Crystal record: Li2FeCrF7 (Imm2)

The starting structure is that of Na2Fe2F7 (Imm2), with the Fe on one of its sites replaced by Cr, and Na replaced by Li.

Method
VASP relaxed the atoms and the lattice in PBE+U, with PBE PAW potentials (Li_sv, F, Cr_pv, Fe_pv), a 520 eV cutoff, Gaussian smearing of 0.05 eV, U = 3.7 eV on Cr d, U = 5.3 eV on Fe d and 4×4×4 k-points along the computed cell's own vectors. r2SCAN was run once at that geometry, with no U, from the same starting spins. Its potential for Cr has the 3p shell in the core. The spins are collinear and spin–orbit coupling is left out, so no moment has an orbital part. An atom's moment is the part within a sphere round it, so the atoms' moments needn't add up to the cell's. In a test, such moments on V to Ni lay typically 0.2 to 0.4 μB from measured ordered moments. In a test, a search of spin orders like the one below ended with antiparallel spins for three in four known antiferromagnets, and with parallel ones for seven in eight ferromagnets.

Computing times, on virtual CPUs of a shared Intel Xeon server
Method | k-points | Work | Runs | Total CPU time
PBE+U (VASP) | 4×4×4 | 1 cell of 22 atoms, relaxed | 7 | 11 h
r2SCAN (VASP) | 4×4×4 | 1 cell of 22 atoms, fixed geometry | 1 | 1.9 h
A total includes any relaxation, mostly from another method's geometry, and further runs for band edges, spin states, other properties or references, whose cells and meshes can differ.

A machine-learned potential finds that the relaxed structure, once disturbed, distorts and gains about 40 meV per atom or more. The atoms moved far, or the cell changed much in shape, as it relaxed. So its bonds may not be those of the starting structure. The PBE+U formation energy is against the pure elements, each relaxed by the same method but with no U on Cr or Fe. It includes the fitted corrections of Wang et al. (2021) that the Materials Project uses: −0.462 eV for each F, −1.999 eV for each Cr and −2.256 eV for each Fe. In a test on known compounds, such values lay typically 0.05 eV per atom from measured enthalpies, and over 0.18 in one case of ten. It doesn't show whether the crystal is stable against other compounds.

Results
Property | Method and value
Net spin moment of the 22-atom cell | PBE+U gives 2.00 μB, r2SCAN gives 2.00 μB
Formation energy | PBE+U gives −2.930 eV/atom
Volume | PBE+U gives 12.75 Å³ per atom

In PBE+U the state given has antiparallel spins that don't cancel, and a gap at the computed k-points. Its spins started with sizes of 4 μB on Cr and 5 μB on Fe. The crystal was first relaxed from a start with parallel spins, and two other patterns of signs were then tried at that geometry. The lower lay 2 meV per atom of Cr or Fe below the first state, so it was relaxed in its turn and is the one given. The first had parallel spins, with a net moment of 14.00 μB for this cell. So small a difference leaves the true order open. The relaxation kept the symmetry of the atoms and their starting spins. Any distortions of under 0.02 Å were then averaged out.

Structure
The crystal is orthorhombic, Imm2 (No. 44), with a = 7.443 Å, b = 10.801 Å, c = 6.979 Å. These and the sites are of the conventional cell, and the computed one has 22 atoms.

Element | Site | Position | Spin moment in PBE+U (μB) | Spin moment in r2SCAN (μB)
Li | 4d | 0, 0.1825, 0.8921 | 0.00 | 0.00
Li | 4c | 0.3057, 0, 0.4907 | 0.00 | 0.00
F | 4d | 0, 0.2964, 0.1027 | 0.00 | −0.01
F | 8e | 0.1919, 0.3656, 0.4163 | 0.02 | 0.03
F | 8e | 0.1886, 0.1224, 0.3300 | 0.02 | 0.03
F | 2a | 0, 0, 0.9848 | 0.04 | 0.06
F | 4d | 0, 0.1969, 0.6350 | −0.01 | −0.02
F | 2b | 1/2, 0, 0.2904 | 0.03 | 0.05
Cr | 4d | 0, 0.2460, 0.3719 | −2.90 | −2.89
Fe | 4c | 0.2598, 0, 0.1121 | 3.78 | 3.73